Relaxed structures: Ta6V7

Films of Ta6V7 with (10-11) faces were cut to different thicknesses. Each has the bulk's composition, and bare surfaces. The in-plane lattice was held at the bulk's, and all atoms relaxed.

Ta6V7 (R-3m), relaxed in PBEsol:
{"group": "R-3m", "cell": {"a": 4.974, "c": 27.779}, "sites": [["Ta", "6c", 0, 0, 0.1673], ["Ta", "6c", 0, 0, 0.3509], ["Ta", "6c", 0, 0, 0.4541], ["V", "3a", 0, 0, 0], ["V", "18h", 0.0023, 0.5012, 0.4076]]}

The (10-11) surface of Ta6V7 (R-3m), 4.3 Å film, relaxed in r2SCAN:
13
Lattice="5.0142 0 0 -2.5071 9.4144 0 0 0 16.8636" pbc="T T F"
V 2.507 2.419 6.954
Ta 0 3.832 6.963
Ta 0 1.011 7.176
V -1.342 7.806 7.725
V 1.342 7.806 7.725
Ta 2.507 5.046 7.883
V 2.507 0.661 8.432
Ta 0 5.691 8.981
V 1.165 2.931 9.139
V 3.849 2.931 9.139
Ta 0 0.311 9.688
Ta 2.507 6.905 9.9
V 0 8.319 9.91

The (10-11) surface of Ta6V7 (R-3m), 4.3 Å film, relaxed in PBEsol:
13
Lattice="4.9736 0 0 -2.4868 9.3703 0 0 0 16.8636" pbc="T T F"
V 2.487 2.42 6.972
Ta 0 3.814 6.981
Ta 0 1.017 7.19
V -1.329 7.778 7.711
V 1.329 7.778 7.711
Ta 2.487 5.009 7.888
V 2.487 0.658 8.432
Ta 0 5.678 8.975
V 1.158 2.909 9.153
V 3.816 2.909 9.153
Ta 0 0.299 9.673
Ta 2.487 6.873 9.882
V 0 8.267 9.892

The (10-11) surface of Ta6V7 (R-3m), 8.5 Å film, relaxed in r2SCAN:
26
Lattice="5.0142 0 0 -2.5071 9.4144 0 0 0 21.118" pbc="T T F"
V 2.507 2.554 6.699
Ta 0 3.94 6.773
Ta 0 1.107 7.096
Ta 2.507 5.072 7.853
V -1.39 7.873 7.894
V 1.39 7.873 7.894
V 2.507 0.666 8.348
V 1.25 2.81 8.917
V 3.764 2.81 8.917
Ta 0 5.399 9.206
Ta 0 0.425 9.898
V 0 8.234 10.007
Ta 2.507 6.991 10.305
Ta 2.507 4.408 10.813
V 0 3.165 11.111
Ta 2.507 1.559 11.22
Ta 0 6 11.912
V -1.25 8.588 12.201
V 1.25 8.588 12.201
V 0 1.318 12.77
V 1.39 3.526 13.224
V 3.625 3.526 13.224
Ta 2.507 6.327 13.265
Ta 2.507 0.877 14.022
Ta 0 7.458 14.345
V 2.507 8.845 14.419

The (10-11) surface of Ta6V7 (R-3m), 8.5 Å film, relaxed in PBEsol:
26
Lattice="4.9736 0 0 -2.4868 9.3703 0 0 0 21.118" pbc="T T F"
V 2.487 2.533 6.731
Ta 0 3.919 6.822
Ta 0 1.09 7.134
Ta 2.487 5.051 7.881
V -1.387 7.847 7.918
V 1.387 7.847 7.918
V 2.487 0.667 8.352
V 1.238 2.798 8.943
V 3.736 2.798 8.943
Ta 0 5.387 9.216
Ta 0 0.426 9.91
V 0 8.201 10.016
Ta 2.487 6.956 10.311
Ta 2.487 4.389 10.807
V 0 3.144 11.102
Ta 2.487 1.549 11.208
Ta 0 5.958 11.902
V -1.238 8.547 12.175
V 1.238 8.547 12.175
V 0 1.308 12.766
V 1.387 3.498 13.2
V 3.586 3.498 13.2
Ta 2.487 6.295 13.237
Ta 2.487 0.885 13.984
Ta 0 7.426 14.296
V 2.487 8.812 14.387

The (10-11) surface of Ta6V7 (R-3m), 12.8 Å film, relaxed in r2SCAN:
39
Lattice="5.0142 0 0 -2.5071 9.4144 0 0 0 25.3724" pbc="T T F"
V 2.507 2.554 6.656
Ta 0 3.945 6.75
Ta 0 1.088 7.064
Ta 2.507 5.073 7.839
V -1.384 7.846 7.907
V 1.384 7.846 7.907
V 2.507 0.639 8.324
V 1.253 2.796 8.866
V 3.762 2.796 8.866
Ta 0 5.416 9.198
Ta 0 0.389 9.862
V 0 8.239 10.037
Ta 2.507 6.97 10.333
Ta 2.507 4.422 10.786
V 0 3.136 10.989
Ta 2.507 1.571 11.17
Ta 0 5.938 11.973
V -1.242 8.574 12.236
V 1.242 8.574 12.236
V 0 1.323 12.686
V 1.265 3.486 13.136
V 3.749 3.486 13.136
Ta 2.507 6.122 13.4
Ta 2.507 1.075 14.202
V 2.507 8.924 14.383
Ta 0 7.638 14.586
Ta 0 5.09 15.039
V 2.507 3.821 15.336
Ta 0 2.256 15.511
Ta 2.507 6.644 16.174
V -1.255 9.264 16.507
V 1.255 9.264 16.507
V 2.507 2.007 17.049
V 1.123 4.214 17.466
V 3.891 4.214 17.466
Ta 0 6.987 17.534
Ta 0 1.558 18.309
Ta 2.507 8.115 18.622
V 2.507 0.091 18.716

The (10-11) surface of Ta6V7 (R-3m), 12.8 Å film, relaxed in PBEsol:
39
Lattice="4.9736 0 0 -2.4868 9.3703 0 0 0 25.3724" pbc="T T F"
V 2.487 2.532 6.708
Ta 0 3.923 6.814
Ta 0 1.069 7.12
Ta 2.487 5.055 7.882
V -1.38 7.815 7.936
V 1.38 7.815 7.936
V 2.487 0.635 8.353
V 1.241 2.785 8.906
V 3.732 2.785 8.906
Ta 0 5.41 9.224
Ta 0 0.393 9.892
V 0 8.211 10.064
Ta 2.487 6.948 10.346
Ta 2.487 4.405 10.801
V 0 3.132 10.996
Ta 2.487 1.558 11.183
Ta 0 5.913 11.976
V -1.23 8.536 12.244
V 1.23 8.536 12.244
V 0 1.317 12.686
V 1.257 3.468 13.129
V 3.717 3.468 13.129
Ta 2.487 6.091 13.397
Ta 2.487 1.076 14.189
V 2.487 8.871 14.376
Ta 0 7.598 14.571
Ta 0 5.055 15.027
V 2.487 3.792 15.308
Ta 0 2.24 15.481
Ta 2.487 6.593 16.148
V -1.246 9.219 16.467
V 1.246 9.219 16.467
V 2.487 1.998 17.02
V -1.107 4.188 17.436
V 1.107 4.188 17.436
Ta 0 6.949 17.49
Ta 0 1.564 18.252
Ta 2.487 8.081 18.559
V 2.487 0.101 18.664
